Computed properties of RbAgMgCl4 (I4mm)

This crystal was built from RbKMgCl4 (I4mm) by replacing K by Ag.

Method
Structure relaxed by r2SCAN in our DFT code. Also run on that structure: the hybrid HSE06 (our DFT code). Relaxed separately: PBEsol (our DFT code).

Computing times, on virtual CPUs of a shared AMD EPYC server
Method | k-points | One run
r2SCAN (our DFT code) | 5×5×5 | 39 s on 1 CPU
PBEsol (our DFT code) | 5×5×5 | 21 s on 1 CPU
rSCAN (GPAW) | 5×5×5 | not given
OFR2 (VASP) | 5×5×5 | not given
DD-r2SCANH (our DFT code) | 3×3×3 | 77 s on 1 CPU
HSE06 (our DFT code) | 3×3×3 | 46 s on 1 CPU
One run is the wall time to compute the 7-atom cell from scratch, at fixed geometry with those k-points, plus any analysis of its bands, orbitals and charges, which differs between methods. One run of DD-r2SCANH (our DFT code) leaves out the run for its permittivity. Semilocal runs correct the energies, forces and stresses of HSE06 (our DFT code) for a coarse k-mesh, and a single run's time leaves them out.

A machine-learned potential finds that this structure, once disturbed, distorts and gains at least 74 meV per atom. The HSE06 k-mesh is coarse, which can put its gap about 0.05 eV off.

Properties
Band gap (eV): r2SCAN gives 3.05, HSE06 gives 4.03, PBEsol gives 2.38
Formation energy (eV/atom): r2SCAN gives −1.645, PBEsol gives −1.395
Volume per atom (Å³): r2SCAN gives 26.80, PBEsol gives 26.33
Harmonic-mean electron mass (m_e): r2SCAN gives 0.570, HSE06 gives 0.533, PBEsol gives 0.522
Harmonic-mean hole mass (m_e): r2SCAN gives 2.68, HSE06 gives 2.42, PBEsol gives 2.46
Mean electronic permittivity: r2SCAN gives 2.86, PBEsol gives 3.14

In r2SCAN the gap is indirect; the valence edge is mainly Cl p and Ag d. The hybrid DD-r2SCANH in our DFT code disagrees on the band gap, giving 5.90 eV. Local-orbital optB88-vdW in the program CP2K has no result, as it failed a test of convergence.

Stability
At 0 K, r2SCAN finds it unstable, with imaginary vibration at the zone centre (down to 65i cm⁻¹).

Structure
The crystal is tetragonal (I4mm). Its primitive cell in extended XYZ format, in Å:
7
Lattice="0 -4.7423 0 -4.7423 0 0 2.3712 -2.3712 -8.3421" pbc="T T T"
Mg 0 -4.742 -5.524
Cl -2.371 -2.371 -0.831
Cl 0 -4.742 -3.209
Cl -2.371 -4.742 -5.999
Cl 0 -2.371 -5.999
Ag -2.371 -2.371 -3.32
Rb 0 -4.742 -0.079